Crystal record: Cs2CdHgSb2 (P-6m2)

Cs2CdHgSb2 was built from Rb2CdHgSb2 (P-6m2) by replacing Rb by Cs.

r2SCAN: meta-GGA DFT (VASP), gave the structure
PBEsol: plane-wave DFT (VASP), relaxed for itself
PET-MAD-S 1.6: machine-learned potential, relaxed for itself

Computing times, on virtual CPUs of a shared Intel Xeon server
Method | k-points | One run
r2SCAN (VASP) | 8×8×3 | not given
r2SCAN (GPAW) | 8×8×3 | 5.6 min on 8 CPUs
PBEsol (VASP) | 8×8×3 | not given
mBEEF (VASP) | 8×8×3 | not given
SCAN (VASP) | 8×8×3 | not given
HSE06 (VASP) | 5×5×2 | not given
HSE03 (VASP) | 5×5×2 | not given
PET-MAD-S 1.6 | n/a | under 1 s on 1 CPU
One run is the wall time to compute the 6-atom cell from scratch, at fixed geometry with those k-points, plus any analysis of its bands, orbitals and charges, which differs between methods.

Property | r2SCAN | PBEsol | PET-MAD-S 1.6
Formation energy (eV/atom) | −0.510 | −0.392 | −0.514
Volume per atom (Å³) | 40.86 | 39.31 | 40.91
Bulk modulus (GPa) | n/a | 23 | 22
Shear modulus (GPa) | n/a | 14 | 15
Debye temperature from elasticity (K) | n/a | 150 | 156
Highest TO phonon at Γ (cm⁻¹) | 155 | 158 | 157

It has no band gap in r2SCAN.

At 0 K, r2SCAN finds no imaginary vibration at the zone centre.

data_Cs2CdHgSb2
_symmetry_space_group_name_H-M 'P-6m2'
_symmetry_Int_Tables_number 187
_cell_length_a 4.883
_cell_length_b 4.883
_cell_length_c 11.873
_cell_angle_alpha 90
_cell_angle_beta 90
_cell_angle_gamma 120
loop_
_atom_site_label
_atom_site_fract_x
_atom_site_fract_y
_atom_site_fract_z
Cs1 0 0 0.2486
Cd1 0.6667 0.3333 0.5
Sb1 0.3333 0.6667 0.5
Sb2 0.6667 0.3333 0
Hg1 0.3333 0.6667 0